HfRuSi (Pnma)

This crystal was derived from HfPtSi (Pnma) by replacing Pt by Ru.

VASP relaxed the cell in r2SCAN, with PBE PAW potentials (Si, Ru_pv, Hf_pv), a 450 eV cutoff, Gaussian smearing of 0.1 eV. A copy was also relaxed with PBEsol (VASP).

Computing times, on virtual CPUs of a shared Intel Xeon server
Method | k-points | One run
r2SCAN (VASP) | 5×8×4 | 5.7 min on 2 CPUs
PBEsol (VASP) | 5×8×4 | 4.8 min on 1 CPU
LAK (VASP) | 5×8×4 | 5.9 min on 2 CPUs
One run is the wall time to compute the 12-atom cell from scratch, at fixed geometry with those k-points, plus any analysis of its bands, orbitals and charges, which differs between methods.

The thermal expansion is from quasi-harmonic theory to first order, for the perfect crystal. Against 74 measured crystals, r2SCAN's mean coefficient was typically 10% off, and one time in ten 30% or more. PBEsol's was no worse, at 9% and 21%. The phonons were computed in supercells, with k-meshes of their own and a smearing of 0.3 eV. The learned potential's expansion is only a rough guide: typically 10% off PBEsol's, and at times a third or more. A metal's electrons add a small part, which the learned potential leaves out. The heat capacity is that of harmonic phonons and any free electrons at the static lattice, with the work of expansion. Against 65 measured crystals, the heat capacity in r2SCAN or PBEsol was typically 1.5% off, and one time in ten 5% or more.

The crystal is orthorhombic (Pnma). Its primitive cell in POSCAR format:
HfRuSi
1.0
6.3964 0 0
0 4.0599 0
0 0 7.2595
Si Hf Ru
4 4 4
Direct
0.7847 0.25 0.3844
0.2153 0.75 0.6156
0.7153 0.75 0.8844
0.2847 0.25 0.1156
0.5046 0.25 0.6929
0.4954 0.75 0.3071
0.9954 0.75 0.1929
0.0046 0.25 0.8071
0.6599 0.25 0.0599
0.3401 0.75 0.9401
0.8401 0.75 0.5599
0.1599 0.25 0.4401

Method | Formation energy (eV/atom) | Volume per atom (Å³) | Mean linear thermal expansion coefficient at 300 K (10⁻⁶/K) | Heat capacity at constant pressure at 300 K (J/(K·mol of atoms))
r2SCAN | −0.976 | 15.71 | 6.07 | 22.8
PBEsol | −0.950 | 15.48 | 6.13 | 22.9

It has no band gap in r2SCAN, and the states at the Fermi level are mainly Ru d and Hf d. The machine-learned potential PET-OMAD-S disagrees on the mean linear thermal expansion coefficient at 300 K, giving 8.06 × 10⁻⁶/K.

At 0 K, r2SCAN finds no imaginary vibration at the zone centre.